Relaxed structures: Rh2Pd3

A uniaxial stress strained Rh2Pd3 along [1-100]. Positive strain is tensile. Indices refer to the conventional cell of the ordered crystal (R-3m). On the cubic axes of the simpler crystal in which Rh and Pd aren't told apart, [1-100] is of the type <211>. The atoms and the rest of the lattice relaxed, so that the only stress is the imposed one.

Rh2Pd3 (R-3m), relaxed in PBEsol (VASP):
{"group": "R-3m", "cell": {"a": 2.715, "c": 33.151}, "sites": [["Pd", "3a", 0, 0, 0], ["Pd", "6c", 0, 0, 0.4017], ["Rh", "6c", 0, 0, 0.1983]]}

Rh2Pd3 (R-3m), -0.8% uniaxial strain along [1-100], relaxed in r2SCAN (VASP):
{"group": "C2/m", "cell": {"a": 4.707, "b": 2.75, "c": 11.261, "beta": 97.75}, "sites": [["Pd", "2a", 0, 0, 0], ["Pd", "4i", 0.097, 0.5, 0.7943], ["Rh", "4i", 0.1975, 0, 0.5943]]}

Rh2Pd3 (R-3m), -0.8% uniaxial strain along [1-100], relaxed in PBEsol (VASP):
{"group": "C2/m", "cell": {"a": 4.664, "b": 2.724, "c": 11.172, "beta": 97.75}, "sites": [["Pd", "2a", 0, 0, 0], ["Pd", "4i", 0.0974, 0.5, 0.795], ["Rh", "4i", 0.1978, 0, 0.5949]]}

Rh2Pd3 (R-3m), +0.8% uniaxial strain along [1-100], relaxed in r2SCAN (VASP):
{"group": "C2/m", "cell": {"a": 4.783, "b": 2.73, "c": 11.238, "beta": 98.4}, "sites": [["Pd", "2a", 0, 0, 0], ["Pd", "4i", 0.099, 0.5, 0.7944], ["Rh", "4i", 0.1986, 0, 0.5943]]}

Rh2Pd3 (R-3m), +0.8% uniaxial strain along [1-100], relaxed in PBEsol (VASP):
{"group": "C2/m", "cell": {"a": 4.74, "b": 2.706, "c": 11.149, "beta": 98.39}, "sites": [["Pd", "2a", 0, 0, 0], ["Pd", "4i", 0.0992, 0.5, 0.795], ["Rh", "4i", 0.1987, 0, 0.5949]]}

Rh2Pd3 (R-3m), +1.6% uniaxial strain along [1-100], relaxed in r2SCAN (VASP):
{"group": "C2/m", "cell": {"a": 4.821, "b": 2.722, "c": 11.225, "beta": 98.7}, "sites": [["Pd", "2a", 0, 0, 0], ["Pd", "4i", 0.0999, 0.5, 0.7944], ["Rh", "4i", 0.199, 0, 0.5943]]}

Rh2Pd3 (R-3m), +1.6% uniaxial strain along [1-100], relaxed in PBEsol (VASP):
{"group": "C2/m", "cell": {"a": 4.777, "b": 2.698, "c": 11.134, "beta": 98.68}, "sites": [["Pd", "2a", 0, 0, 0], ["Pd", "4i", 0.0999, 0.5, 0.7951], ["Rh", "4i", 0.1991, 0, 0.5949]]}

Rh2Pd3 (R-3m), +1.6% uniaxial strain along [1-100], other dimensions held, relaxed in r2SCAN (VASP):
{"group": "C2/m", "cell": {"a": 4.821, "b": 2.74, "c": 11.253, "beta": 98.21}, "sites": [["Pd", "2a", 0, 0, 0], ["Pd", "4i", 0.0979, 0.5, 0.7942], ["Rh", "4i", 0.1977, 0, 0.594]]}

Rh2Pd3 (R-3m), +1.6% uniaxial strain along [1-100], other dimensions held, relaxed in PBEsol (VASP):
{"group": "C2/m", "cell": {"a": 4.777, "b": 2.715, "c": 11.164, "beta": 98.2}, "sites": [["Pd", "2a", 0, 0, 0], ["Pd", "4i", 0.0981, 0.5, 0.7948], ["Rh", "4i", 0.1979, 0, 0.5947]]}
